Ca5Se4Te (I4/m)

The starting structure is a calculated one from the Alexandria database (agm006090740).

HSE06: hybrid DFT (VASP), gave the structure
G0W0@r2SCAN: many-body GW (VASP), at the HSE06 geometry
r2SCAN: meta-GGA DFT (VASP), relaxed for itself
PET-OMAD-S+D3(BJ): machine-learned potential, relaxed for itself

Computing times, on virtual CPUs of a shared Intel Xeon server
Method | k-points | One run
HSE06 (VASP) | 3×3×3 | not given
r2SCAN (VASP) | 5×5×5 | not given
TASK (GPAW) | 5×5×5 | 15 min on 2 CPUs
sX-LDA (VASP) | 3×3×3 | not given
G0W0@r2SCAN (VASP) | 3×3×3 | not given
QSGW (VASP) | 2×2×2 | not given
PET-OMAD-S+D3(BJ) | n/a | under 1 s on 1 CPU
One run is the wall time to compute the 10-atom cell from scratch, at fixed geometry with those k-points, plus any analysis of its bands, orbitals and charges, which differs between methods. Semilocal runs correct the energies, forces and stresses of HSE06 (VASP) for a coarse k-mesh, and a single run's time leaves them out.

The G0W0@r2SCAN k-mesh misses a band edge, which was reached by a step of 0.26 eV along the r2SCAN bands. Spin-orbit coupling is left out of the properties listed below, though the crystal holds Te. The HSE06 k-mesh is coarse, which can put its gap about 0.05 eV off.

The crystal is tetragonal, I4/m (No. 87), with a = 9.538 Å, c = 6.051 Å. Its sites are Ca 2a (0, 0, 0), 8h (0.190, 0.395, 0); Se 8h (0.301, 0.103, 0); Te 2b (0, 0, 1/2).

At 0 K, PET-OMAD-S+D3(BJ) finds no imaginary vibration in a supercell of 80 atoms.

Property | HSE06 | G0W0@r2SCAN | r2SCAN | PET-OMAD-S+D3(BJ)
Band gap (eV) | 2.84 | 3.76 | 2.37 | n/a
Formation energy (eV/atom) | −2.120 | n/a | −2.220 | −2.015
Volume per atom (Å³) | 27.52 | n/a | 27.53 | 25.24
Bulk modulus (GPa) | n/a | n/a | n/a | 52
Harmonic-mean hole mass (m_e) | 0.40 | n/a | 0.42 | n/a

In HSE06 the gap is indirect; the valence edge is mainly Se p and Te p. QSGW tends to overestimate gaps. The self-consistent QSGW in the program VASP gives a band gap of 3.98 eV. GLLB-SC in the program GPAW has no result, as it didn't converge within the allowed steps.